Relaxed structures: CaZn2Sb2

Hydrostatic pressure was applied to CaZn2Sb2. The atoms and the lattice relaxed at each pressure.

CaZn2Sb2 (P-3m1), at 1.5 GPa, relaxed in r2SCAN (VASP):
{"group": "P-3m1", "cell": {"a": 4.407, "c": 7.383}, "sites": [["Ca", "1a", 0, 0, 0], ["Sb", "2d", "1/3", "2/3", 0.2574], ["Zn", "2d", "1/3", "2/3", 0.632]]}

CaZn2Sb2 (P-3m1), at 1.5 GPa, relaxed in PBEsol (VASP):
{"group": "P-3m1", "cell": {"a": 4.381, "c": 7.257}, "sites": [["Ca", "1a", 0, 0, 0], ["Sb", "2d", "1/3", "2/3", 0.2546], ["Zn", "2d", "1/3", "2/3", 0.6323]]}

CaZn2Sb2 (P-3m1), at 3 GPa, relaxed in r2SCAN (VASP):
{"group": "P-3m1", "cell": {"a": 4.373, "c": 7.308}, "sites": [["Ca", "1a", 0, 0, 0], ["Sb", "2d", "1/3", "2/3", 0.2557], ["Zn", "2d", "1/3", "2/3", 0.6303]]}

CaZn2Sb2 (P-3m1), at 3 GPa, relaxed in PBEsol (VASP):
{"group": "P-3m1", "cell": {"a": 4.348, "c": 7.181}, "sites": [["Ca", "1a", 0, 0, 0], ["Sb", "2d", "1/3", "2/3", 0.2528], ["Zn", "2d", "1/3", "2/3", 0.632]]}

CaZn2Sb2 (P-3m1), at 6 GPa, relaxed in r2SCAN (VASP):
{"group": "P-3m1", "cell": {"a": 4.323, "c": 7.167}, "sites": [["Ca", "1a", 0, 0, 0], ["Sb", "2d", "1/3", "2/3", 0.2534], ["Zn", "2d", "1/3", "2/3", 0.6321]]}

CaZn2Sb2 (P-3m1), at 6 GPa, relaxed in PBEsol (VASP):
{"group": "P-3m1", "cell": {"a": 4.292, "c": 7.05}, "sites": [["Ca", "1a", 0, 0, 0], ["Sb", "2d", "1/3", "2/3", 0.2499], ["Zn", "2d", "1/3", "2/3", 0.6316]]}
